Relaxed structures: Cd4ZnS4Se

One point defect at a time was put into Cd4ZnS4Se: S vacancy (site 3 of 4); Cd vacancy (site 3 of 4); Se-on-Cd antisite (site 3 of 4). The perfect cell has 30 atoms. Its lattice was held, and the atoms relaxed.

Cd4ZnS4Se (Cm), relaxed in r2SCAN:
{"group": "Cm", "cell": {"a": 7.14, "b": 4.123, "c": 17.044, "beta": 98.03}, "sites": [["Cd", "2a", 0.0984, 0.5, 0.795], ["Cd", "2a", 0.301, 0.5, 0.4032], ["Cd", "2a", 0.4001, 0, 0.2003], ["Cd", "2a", 0.4992, 0.5, 0.9977], ["S", "2a", 0.0494, 0, 0.1481], ["S", "2a", 0.1484, 0.5, 0.9455], ["S", "2a", 0.2479, 0, 0.7435], ["S", "2a", 0.4501, 0, 0.3507], ["Se", "2a", 0.3535, 0.5, 0.5604], ["Zn", "2a", 0.2019, 0, 0.6056]]}

Cd4ZnS4Se (Cm), relaxed in PBEsol:
{"group": "Cm", "cell": {"a": 7.082, "b": 4.089, "c": 16.892, "beta": 98.03}, "sites": [["Cd", "2a", 0.0985, 0.5, 0.7953], ["Cd", "2a", 0.3008, 0.5, 0.4028], ["Cd", "2a", 0.4001, 0, 0.2002], ["Cd", "2a", 0.4992, 0.5, 0.9978], ["S", "2a", 0.0495, 0, 0.1482], ["S", "2a", 0.1485, 0.5, 0.9458], ["S", "2a", 0.248, 0, 0.7439], ["S", "2a", 0.4501, 0, 0.3506], ["Se", "2a", 0.3534, 0.5, 0.5601], ["Zn", "2a", 0.2019, 0, 0.6055]]}

Cd4ZnS4Se (Cm), relaxed in r2SCAN+D4:
{"group": "Cm", "cell": {"a": 7.113, "b": 4.107, "c": 16.984, "beta": 98.02}, "sites": [["Cd", "2a", 0.0008, 0, 0.0023], ["Cd", "2a", 0.0998, 0.5, 0.7997], ["Cd", "2a", 0.199, 0, 0.5967], ["Cd", "2a", 0.4016, 0, 0.2049], ["S", "2a", 0.0499, 0.5, 0.6493], ["S", "2a", 0.2521, 0.5, 0.2565], ["S", "2a", 0.3516, 0, 0.0545], ["S", "2a", 0.4506, 0.5, 0.8519], ["Se", "2a", 0.1465, 0, 0.4396], ["Zn", "2a", 0.2981, 0.5, 0.3945]]}

A neutral S vacancy (site 3 of 4) in Cd4ZnS4Se (Cm), 30-atom cell, relaxed in r2SCAN:
29
Lattice="0 7.1404 0 6.1838 3.5702 0 -2.0613 -1.1901 -16.8767" pbc="T T T"
Cd -0.001 2.4 -16.77
Cd 4.113 2.374 -16.776
Cd 2.077 5.939 -16.77
S 2.039 1.177 -15.889
S 4.149 4.745 -15.88
S 0 4.791 -15.88
Cd 1.695 0.978 -13.316
Cd 4.535 4.518 -13.306
Cd -0.004 5.239 -13.306
S 2.063 3.578 -12.687
S 4.13 7.138 -12.687
Zn 2.058 3.568 -10.406
Zn 4.119 7.139 -10.406
Zn -0.006 -0.004 -10.059
Se -0.003 2.382 -9.533
Se 4.112 2.374 -9.53
Se 2.061 5.947 -9.533
Cd -0.001 2.378 -6.835
Cd 4.109 2.373 -6.831
Cd 2.059 5.95 -6.835
S 2.054 1.186 -5.928
S -0.005 4.758 -5.948
S 4.118 4.757 -5.948
Cd -0.001 4.759 -3.371
Cd 4.121 4.76 -3.371
Cd 2.062 1.191 -3.342
S -0.007 -0.004 -2.477
S 2.06 3.579 -2.473
S 4.13 7.135 -2.473

A neutral S vacancy (site 3 of 4) in Cd4ZnS4Se (Cm), 30-atom cell, relaxed in PBEsol:
29
Lattice="0 7.0818 0 6.133 3.5409 0 -2.0443 -1.1803 -16.7264" pbc="T T T"
Cd -0.005 2.388 -16.601
Cd 4.081 2.356 -16.619
Cd 2.066 5.883 -16.601
S 2.019 1.166 -15.726
S 4.124 4.701 -15.697
S 0 4.762 -15.697
Cd 1.751 1.011 -13.174
Cd 4.476 4.486 -13.137
Cd -0.01 5.174 -13.137
S 2.044 3.559 -12.56
S 4.104 7.072 -12.56
Zn -0.017 -0.01 -10.267
Zn 2.035 3.536 -10.273
Zn 4.08 7.076 -10.273
Se -0.008 2.332 -9.471
Se 4.092 2.362 -9.463
Se 2.016 5.909 -9.471
Cd -0.003 2.336 -6.796
Cd 4.09 2.361 -6.789
Cd 2.022 5.911 -6.796
S 2.046 1.181 -5.875
S -0.006 4.704 -5.898
S 4.07 4.724 -5.898
Cd 2.048 1.183 -3.313
Cd -0.001 4.717 -3.347
Cd 4.084 4.722 -3.347
S -0.008 -0.005 -2.445
S 2.043 3.552 -2.43
S 4.097 7.075 -2.43

A neutral S vacancy (site 3 of 4) in Cd4ZnS4Se (Cm), 30-atom cell, relaxed in r2SCAN+D4:
29
Lattice="0 7.113 0 6.16 3.5565 0 -2.0534 -1.1855 -16.8175" pbc="T T T"
Cd -0.001 2.392 -16.701
Cd 4.09 2.361 -16.706
Cd 2.071 5.916 -16.701
S 2.025 1.169 -15.807
S 4.135 4.724 -15.803
S -0.001 4.775 -15.803
Cd 1.668 0.963 -13.24
Cd 4.506 4.511 -13.236
Cd 0 5.203 -13.236
S 2.054 3.56 -12.642
S 4.11 7.112 -12.642
Zn 2.054 3.557 -10.361
Zn 4.107 7.113 -10.361
Zn -0.001 -0.001 -10.153
Se 0.001 2.367 -9.513
Se 4.108 2.372 -9.512
Se 2.05 5.93 -9.513
Cd 0.003 2.362 -6.825
Cd 4.103 2.369 -6.822
Cd 2.047 5.934 -6.825
S 2.054 1.186 -5.908
S -0.002 4.736 -5.93
S 4.101 4.743 -5.93
Cd 0 4.741 -3.363
Cd 4.105 4.742 -3.363
Cd 2.055 1.186 -3.33
S -0.008 -0.005 -2.458
S 2.053 3.567 -2.454
S 4.115 7.108 -2.454

A neutral Cd vacancy (site 3 of 4) in Cd4ZnS4Se (Cm), 30-atom cell, relaxed in r2SCAN:
29
Lattice="0 7.1404 0 6.1838 3.5702 0 -2.0613 -1.1901 -16.8767" pbc="T T T"
Cd 2.064 5.952 -16.873
S -0.001 4.76 -15.954
S 2.061 1.192 -15.946
S 4.124 4.759 -15.946
Cd 2.06 1.189 -13.392
Cd -0.002 4.759 -13.4
Cd 4.121 4.76 -13.392
S 2.058 3.574 -12.508
S 0.002 7.136 -12.508
S 4.118 7.138 -12.507
Zn 2.06 3.608 -10.14
Zn 0.032 7.12 -10.14
Zn 4.089 7.121 -10.139
Se -0.001 2.379 -9.422
Se 4.121 2.38 -9.422
Se 2.06 5.95 -9.371
Cd 0.004 2.38 -6.699
Cd 4.124 2.384 -6.699
S 0.084 4.809 -6.002
S 4.038 4.813 -6.002
S 2.064 8.231 -6.002
Cd 0.011 4.767 -3.502
Cd 4.113 4.768 -3.502
Cd 2.063 8.319 -3.502
S -0.006 0.005 -2.535
S 2.063 3.563 -2.535
S 4.13 7.145 -2.531
Cd 2.061 3.567 -0.001
Cd 6.181 3.572 -0.001

A neutral Cd vacancy (site 3 of 4) in Cd4ZnS4Se (Cm), 30-atom cell, relaxed in PBEsol:
29
Lattice="0 7.0818 0 6.133 3.5409 0 -2.0443 -1.1803 -16.7264" pbc="T T T"
S 2.044 1.182 -15.811
S -0.001 4.72 -15.818
S 4.09 4.72 -15.811
Cd 2.044 1.181 -13.276
Cd -0.002 4.72 -13.283
Cd 4.089 4.72 -13.276
S 2.042 3.546 -12.396
S 0.004 7.077 -12.396
S 4.084 7.079 -12.396
Zn 2.043 3.589 -10.041
Zn 0.041 7.057 -10.041
Zn 4.046 7.057 -10.041
Se -0.001 2.36 -9.327
Se 4.087 2.36 -9.327
Se 2.043 5.901 -9.231
Cd 0.003 2.36 -6.621
Cd 4.09 2.364 -6.621
S 0.102 4.78 -5.96
S 3.986 4.784 -5.96
S 2.047 8.142 -5.96
Cd 0.008 4.726 -3.48
Cd 4.082 4.726 -3.48
Cd 2.046 8.254 -3.48
S -0.005 0.004 -2.521
S 2.045 3.535 -2.521
S 4.095 7.085 -2.519
Cd 2.044 3.538 -0.007
Cd 6.131 3.542 -0.007
Cd 4.091 7.083 -0.004

A neutral Cd vacancy (site 3 of 4) in Cd4ZnS4Se (Cm), 30-atom cell, relaxed in r2SCAN+D4:
29
Lattice="0 7.113 0 6.16 3.5565 0 -2.0534 -1.1855 -16.8175" pbc="T T T"
S 2.053 1.188 -15.889
S -0.002 4.741 -15.899
S 4.108 4.741 -15.889
Cd -0.003 4.74 -13.352
Cd 2.053 1.187 -13.343
Cd 4.108 4.74 -13.343
S 2.051 3.563 -12.456
S 0.005 7.107 -12.456
S 4.101 7.11 -12.455
Zn 2.052 3.601 -10.094
Zn 0.037 7.09 -10.094
Zn 4.068 7.091 -10.094
Se -0.001 2.37 -9.385
Se 4.105 2.371 -9.385
Se 2.052 5.927 -9.3
Cd 0.003 2.371 -6.672
Cd 4.108 2.374 -6.672
S 0.104 4.802 -5.996
S 4.002 4.805 -5.996
S 2.056 8.176 -5.996
Cd 0.014 4.75 -3.502
Cd 4.094 4.751 -3.502
Cd 2.055 8.283 -3.502
S -0.009 0.006 -2.533
S 2.054 3.546 -2.533
S 4.117 7.119 -2.528
Cd 2.053 3.553 -0.006
Cd 6.157 3.558 -0.006
Cd 4.11 7.115 0

A neutral Se-on-Cd antisite (site 3 of 4) in Cd4ZnS4Se (Cm), 30-atom cell, relaxed in r2SCAN:
30
Lattice="0 7.1404 0 6.1838 3.5702 0 -2.0613 -1.1901 -16.8767" pbc="T T T"
Cd -0.062 2.342 -16.839
Cd 4.058 2.346 -16.839
Cd 2.006 5.918 -16.799
S -0.063 4.724 -15.961
S 2 1.163 -15.945
S 4.069 4.721 -15.945
Cd 2.067 1.198 -13.413
Cd 0.02 4.772 -13.433
Cd 4.132 4.761 -13.413
S 4.145 7.153 -12.584
S 2.069 3.576 -12.542
S 0.009 7.144 -12.542
Zn 4.171 7.168 -10.263
Zn -0.021 0.026 -10.216
Zn 2.074 3.539 -10.216
Se 2.098 5.972 -9.574
Se 0.015 2.388 -9.444
Se 4.137 2.389 -9.444
Se 2.78 6.365 -7.025
Cd 0.033 2.528 -6.788
Cd 4.267 9.476 -6.788
S 2.123 1.262 -5.887
S 4.215 4.778 -5.887
S 0.072 4.802 -5.846
Cd -0.175 4.659 -3.401
Cd 3.952 4.689 -3.328
Cd 1.914 8.218 -3.328
S -0.156 -0.084 -2.492
S 1.91 3.477 -2.492
S 3.979 7.057 -2.45

A neutral Se-on-Cd antisite (site 3 of 4) in Cd4ZnS4Se (Cm), 30-atom cell, relaxed in PBEsol:
30
Lattice="0 7.0818 0 6.133 3.5409 0 -2.0443 -1.1803 -16.7264" pbc="T T T"
Cd -0.063 2.322 -16.693
Cd 4.023 2.325 -16.693
Cd 1.988 5.869 -16.654
S 1.982 1.154 -15.808
S -0.064 4.684 -15.824
S 4.034 4.681 -15.808
Cd 2.049 1.19 -13.298
Cd 0.019 4.732 -13.319
Cd 4.099 4.72 -13.298
S 4.11 7.094 -12.478
S 2.052 3.549 -12.432
S 0.01 7.084 -12.432
Zn 4.141 7.112 -10.169
Zn -0.026 0.027 -10.119
Zn 2.054 3.505 -10.119
Se 2.083 5.924 -9.483
Se 0.011 2.369 -9.346
Se 4.102 9.448 -9.346
Se 2.752 6.31 -6.965
Cd 0.018 2.515 -6.709
Cd 4.232 9.38 -6.709
S 2.096 1.262 -5.834
S 4.185 4.725 -5.834
S 0.111 4.785 -5.803
Cd -0.175 4.62 -3.377
Cd 3.922 4.649 -3.301
Cd 1.898 8.154 -3.301
S -0.153 -0.087 -2.474
S 1.893 3.451 -2.474
S 3.948 7 -2.434

A neutral Se-on-Cd antisite (site 3 of 4) in Cd4ZnS4Se (Cm), 30-atom cell, relaxed in r2SCAN+D4:
30
Lattice="0 7.113 0 6.16 3.5565 0 -2.0534 -1.1855 -16.8175" pbc="T T T"
Cd -0.067 2.33 -16.781
Cd 4.038 2.334 -16.781
Cd 1.995 5.894 -16.743
S 1.987 1.156 -15.888
S -0.068 4.703 -15.907
S 4.048 4.699 -15.888
Cd 2.059 1.193 -13.366
Cd 4.116 4.743 -13.366
Cd 0.021 4.754 -13.388
S 2.061 3.562 -12.496
S 0.009 7.117 -12.496
S 4.13 7.126 -12.538
Zn -0.022 0.025 -10.178
Zn 2.064 3.525 -10.178
Zn 4.153 7.14 -10.223
Se 2.086 5.947 -9.54
Se 0.014 2.378 -9.408
Se 4.12 2.38 -9.408
Se 2.784 6.349 -7.003
Cd 0.054 2.531 -6.763
Cd 4.272 9.451 -6.763
S 2.133 1.267 -5.863
S 4.217 4.77 -5.863
S 0.104 4.802 -5.827
Cd -0.188 4.634 -3.393
Cd 3.92 4.663 -3.32
Cd 1.891 8.177 -3.32
S -0.17 -0.092 -2.485
S 1.888 3.455 -2.485
S 3.952 7.024 -2.444
